Relaxed structures: Ba4SbBr5

In Ba4SbBr5, every Ba atom was replaced by Ca or Pb. Each began in the structure of Ba4SbBr5, and the atoms and the lattice relaxed within its symmetry.

Ba4SbBr5 (C2/m), relaxed in PBEsol:
{"group": "C2/m", "cell": {"a": 19.472, "b": 4.909, "c": 8.417, "beta": 104.9}, "sites": [["Ba", "4i", 0.064, 0.5, 0.7981], ["Ba", "4i", 0.1536, 0, 0.2953], ["Br", "2c", 0, 0, 0.5], ["Br", "4i", 0.17, 0.5, 0.5539], ["Br", "4i", 0.198, 0.5, 0.1033], ["Sb", "2a", 0, 0, 0]]}

Ca4SbBr5 (C2/m), relaxed in PBEsol:
{"group": "C2/m", "cell": {"a": 18.426, "b": 4.303, "c": 8.49, "beta": 105.45}, "sites": [["Br", "2c", 0, 0, 0.5], ["Br", "4i", 0.1689, 0.5, 0.3382], ["Br", "4i", 0.1691, 0.5, 0.8662], ["Ca", "4i", 0.0035, 0.5, 0.2504], ["Ca", "4i", 0.1693, 0, 0.1126], ["Sb", "2a", 0, 0, 0]]}

Ca4SbBr5 (C2/m), relaxed in r2SCAN:
{"group": "C2/m", "cell": {"a": 18.631, "b": 4.359, "c": 8.573, "beta": 105.35}, "sites": [["Br", "2c", 0, 0, 0.5], ["Br", "4i", 0.169, 0.5, 0.3368], ["Br", "4i", 0.1695, 0.5, 0.8644], ["Ca", "4i", 0.0035, 0.5, 0.2496], ["Ca", "4i", 0.169, 0, 0.1118], ["Sb", "2a", 0, 0, 0]]}

Pb4SbBr5 (C2/m), relaxed in PBEsol:
{"group": "C2/m", "cell": {"a": 19.499, "b": 4.476, "c": 8.786, "beta": 110.53}, "sites": [["Br", "2c", 0, 0, 0.5], ["Br", "4i", 0.1626, 0.5, 0.8858], ["Br", "4i", 0.1693, 0.5, 0.3607], ["Pb", "4i", 0.0046, 0.5, 0.2524], ["Pb", "4i", 0.1682, 0, 0.1286], ["Sb", "2a", 0, 0, 0]]}

Pb4SbBr5 (C2/m), relaxed in r2SCAN:
{"group": "C2/m", "cell": {"a": 19.915, "b": 4.558, "c": 8.838, "beta": 112.24}, "sites": [["Br", "2c", 0, 0, 0.5], ["Br", "4i", 0.1638, 0.5, 0.9024], ["Br", "4i", 0.1672, 0.5, 0.3746], ["Pb", "4i", 0.0025, 0.5, 0.2502], ["Pb", "4i", 0.1682, 0, 0.1437], ["Sb", "2a", 0, 0, 0]]}

Pb4SbBr5 (C2/m), held on the lattice of Ba4SbBr5, relaxed in HSE06:
{"group": "C2/m", "cell": {"a": 19.903, "b": 4.993, "c": 8.551, "beta": 104.84}, "sites": [["Br", "2c", 0, 0, 0.5], ["Br", "4i", 0.1569, 0.5, 0.5614], ["Br", "4i", 0.1755, 0.5, 0.1425], ["Pb", "4i", 0.0674, 0.5, 0.8571], ["Pb", "4i", 0.1238, 0, 0.3422], ["Sb", "2a", 0, 0, 0]]}

Pb4SbBr5 (C2/m), held on the lattice of Ba4SbBr5, relaxed in PBEsol:
{"group": "C2/m", "cell": {"a": 19.472, "b": 4.909, "c": 8.417, "beta": 104.91}, "sites": [["Br", "2c", 0, 0, 0.5], ["Br", "4i", 0.1662, 0.5, 0.5724], ["Br", "4i", 0.1754, 0.5, 0.1422], ["Pb", "4i", 0.0648, 0.5, 0.845], ["Pb", "4i", 0.131, 0, 0.3401], ["Sb", "2a", 0, 0, 0]]}

Pb4SbBr5 (C2/m), held on the lattice of Ba4SbBr5, relaxed in r2SCAN:
{"group": "C2/m", "cell": {"a": 19.718, "b": 4.996, "c": 8.57, "beta": 104.95}, "sites": [["Br", "2c", 0, 0, 0.5], ["Br", "4i", 0.1642, 0.5, 0.5642], ["Br", "4i", 0.1774, 0.5, 0.1393], ["Pb", "4i", 0.0665, 0.5, 0.853], ["Pb", "4i", 0.1291, 0, 0.3415], ["Sb", "2a", 0, 0, 0]]}
